Computed properties of Mn2Ni4SiGe (P4/mmm)

This crystal was derived from MnCo2Si (Fm-3m) by making a 1 + 1 superlattice of Si and Ge (001) planes, then replacing Co by Ni. Relaxed with PBEsol (VASP) in place of PBEsol (our DFT code), this cell has proportions that differ by 4%, so its geometry is uncertain.

We optimised the atoms and lattice with plane-wave PBEsol in our DFT code, keeping the symmetry. We then ran MS0 (VASP) on the result. For comparison we relaxed it with the machine-learned potential SevenNet-0 and r2SCAN (our DFT code).

Computing times, on virtual CPUs of a shared AMD EPYC server
Method | k-points | One run
PBEsol (our DFT code) | 10×10×7 | 87 s on 1 CPU
r2SCAN (our DFT code) | 10×10×7 | 78 s on 1 CPU
MS0 (VASP) | 10×10×7 | not given
SevenNet-0 | n/a | under 1 s on 1 CPU
PBEsol+DMFT (w2dynamics) | 12×12×6 | not given
One run is the wall time to compute the 8-atom cell from scratch, at fixed geometry with those k-points, plus any analysis of its bands, orbitals and charges, which differs between methods. DMFT's k-points and times are for primitive cells, which can have fewer atoms, and one run covers its bands and all the iterations of its loop.

The formation energy's elemental references include antiferromagnetic fcc Mn. MS0 is the first meta-GGA “made simple”. The density of states is a broadened average over interpolated bands, and can be 20% or more from the value at the Fermi level itself. Bulk Mn2Ni4SiGe was computed with parallel spins. At its relaxed geometry under PBEsol, the lower of two antiparallel starts ends about 60 meV per magnetic atom higher, and no other order was tried.

The crystal is tetragonal (P4/mmm). Its primitive cell in POSCAR format:
Mn2Ni4SiGe
1.0
3.756 0 0
0 3.756 0
0 0 6.4339
Ge Si Mn Ni
1 1 2 4
Direct
0.5 0.5 0
0 0 0.5
0 0 0
0.5 0.5 0.5
0.5 0 0.2614
0 0.5 0.7386
0 0.5 0.2614
0.5 0 0.7386

Formation energy (eV/atom): PBEsol gives −0.314, SevenNet-0 gives −0.329
Spin moment per atom (μB): PBEsol gives 0.92, r2SCAN gives 1.18, MS0 gives 1.22
Volume per atom (Å³): PBEsol gives 11.35, SevenNet-0 gives 11.70
Bulk modulus (GPa): PBEsol gives 190, SevenNet-0 gives 145
Density of states at E_F (states/eV per atom): PBEsol gives 0.74, r2SCAN gives 0.57, MS0 gives 0.43
Shear modulus (GPa): PBEsol gives 37, SevenNet-0 gives 36

It has no band gap in PBEsol, and the states at the Fermi level are mainly Ni d and Mn d. Dynamical mean-field theory (PBEsol+DMFT in w2dynamics; U = 6 eV and J = 0.76 eV on Mn d; U = 8.5 eV and J = 0.93 eV on Ni d) describes the paramagnet at 600 K. Such results depend on U and J. The paramagnet is a bad metal, in which d electrons of Mn scatter too strongly to form quasiparticles, so it has no mass enhancement. It has unscreened d moments of up to 3.3 μB.

At 0 K, PBEsol finds no imaginary vibration at the zone centre.